Orthorhombic TiTaSi2 from first principles

The starting structure is that of TiSi (Pmm2), with 1/2 of the Ti replaced by Ta in one ordered arrangement.

How was it computed?
PBE: plane-wave DFT (GPAW), gave the structure
MACE-MPA-0: machine-learned potential, relaxed for itself

Computing times, on virtual CPUs of a shared server
Method | k-points | One run
PBE (GPAW) | 13×13×13 | 3.8 min on 6 CPUs
MACE-MPA-0 | n/a | under 1 s on 1 CPU
One run is the wall time to compute the 4-atom cell from scratch, at fixed geometry with those k-points, plus any analysis of its bands, orbitals and charges, which differs between methods.

The density of states is a broadened average over interpolated bands, and can be 20% or more from the value at the Fermi level itself. The Fermi velocity is from interpolated bands, which at times puts it 10 to 20% too low.

Where are the atoms?
The crystal is orthorhombic (Immm). Its primitive cell in fractional coordinates:
a, b, c = 4.747, 4.747, 4.747 Å; α, β, γ = 135.74°, 122.71°, 75.14°
Si 0.7959 0.2452 0.5508
Si 0.3056 0.7548 0.5508
Ti 0.5508 0.5 0.0508
Ta 0.0508 0 0.0508

What does the calculation predict?
Property | PBE | MACE-MPA-0
Formation energy (eV/atom) | −0.398 | −0.389
Volume per atom (Å³) | 15.32 | 15.10
Bulk modulus (GPa) | n/a | 165
Density of states at E_F (states/eV per atom) | 0.48 | n/a
Mean Fermi velocity (10⁵ m/s) | 5.5 | n/a

It has no band gap in PBE, and the states at the Fermi level are mainly Ti d and Ta d.

What is known of its stability?
At 0 K, MACE-MPA-0 finds it unstable, with imaginary vibration in a supercell of 32 atoms (down to 73i cm⁻¹).